Computed properties of Ta3SeS3 (Cm)

This crystal was derived from Ta3Te4 (C2/m; itself made from V3Te4 by substitution) by replacing Te by S, then replacing 25% of the S by Se in an ordered pattern.

The DFT code relaxed the cell in PBE, with the DFT code's soft PAW datasets, plane waves to 420 eV, Gaussian smearing of 0.1 eV. A copy was also relaxed with the machine-learned potential MACE-MPA-0.

Computing times, on virtual CPUs of a shared Intel Xeon (Granite Rapids) server
Method | k-points | One run
PBE | 12×7×12 | 4.1 min on 2 CPUs
r2SCAN | 12×7×12 | 4.3 min on 1 CPU
MACE-MPA-0 | n/a | under 1 s on 1 CPU
One run is the wall time to compute the 7-atom cell from scratch, at fixed geometry with those k-points, plus any analysis of its bands, orbitals and charges, which differs between methods.

A machine-learned potential finds that this structure, once disturbed, distorts and gains at least 15 meV per atom. The density of states is a broadened average over interpolated bands, and can be 20% or more from the value at the Fermi level itself. The formation energy's elemental references include the S8 molecule.

The crystal is monoclinic (Cm). Its primitive cell in JSON:
{"lattice_angstrom": [[0.0, 3.2961, 0.0], [-2.5401, 0.0, 5.6333], [6.9159, -1.6481, -0.0549]], "species": ["Se", "S", "S", "S", "Ta", "Ta", "Ta"], "fractional": [[0.6349, 0.9614, 0.2698], [0.3609, 0.0294, 0.7218], [0.1092, 0.4385, 0.2184], [0.8954, 0.5637, 0.7907], [0.2607, 0.3248, 0.5215], [0.7441, 0.6783, 0.4881], [0.9948, 0.0039, 0.9896]]}

Property | PBE | MACE-MPA-0
Formation energy (eV/atom) | −0.866 | −0.870
Volume per atom (Å³) | 18.28 | 18.12
Bulk modulus (GPa) | n/a | 116
Density of states within 0.4 eV of E_F (states/eV per atom) | 0.44 | n/a

It has no band gap in PBE, and the states at the Fermi level are mainly Ta d.

At 0 K, MACE-MPA-0 finds it unstable, with imaginary vibration in a supercell of 56 atoms (down to 36i cm⁻¹).